Relaxed structures: ThNi5

Biaxial strain was applied to ThNi5 in the (0001) plane. Positive strain is tensile. The atoms and the rest of the lattice relaxed, so that the only stress is the imposed one.

ThNi5 (P6/mmm), -0.75% biaxial strain in the (0001) plane, spin-polarized, relaxed in PBEsol:
{"group": "P6/mmm", "cell": {"a": 4.834, "c": 3.957}, "sites": [["Ni", "2c", "1/3", "2/3", 0], ["Ni", "3g", 0, 0.5, 0.5], ["Th", "1a", 0, 0, 0]]}

ThNi5 (P6/mmm), +0.75% biaxial strain in the (0001) plane, spin-polarized, relaxed in PBEsol:
{"group": "P6/mmm", "cell": {"a": 4.907, "c": 3.914}, "sites": [["Ni", "2c", "1/3", "2/3", 0], ["Ni", "3g", 0, 0.5, 0.5], ["Th", "1a", 0, 0, 0]]}

ThNi5 (P6/mmm), +1.5% biaxial strain in the (0001) plane, spin-polarized, relaxed in PBEsol:
{"group": "P6/mmm", "cell": {"a": 4.943, "c": 3.892}, "sites": [["Ni", "2c", "1/3", "2/3", 0], ["Ni", "3g", 0, 0.5, 0.5], ["Th", "1a", 0, 0, 0]]}

ThNi5 (P6/mmm), +1.5% biaxial strain in the (0001) plane, other dimensions held, spin-polarized, relaxed in PBEsol:
{"group": "P6/mmm", "cell": {"a": 4.943, "c": 3.935}, "sites": [["Ni", "2c", "1/3", "2/3", 0], ["Ni", "3g", 0, 0.5, 0.5], ["Th", "1a", 0, 0, 0]]}
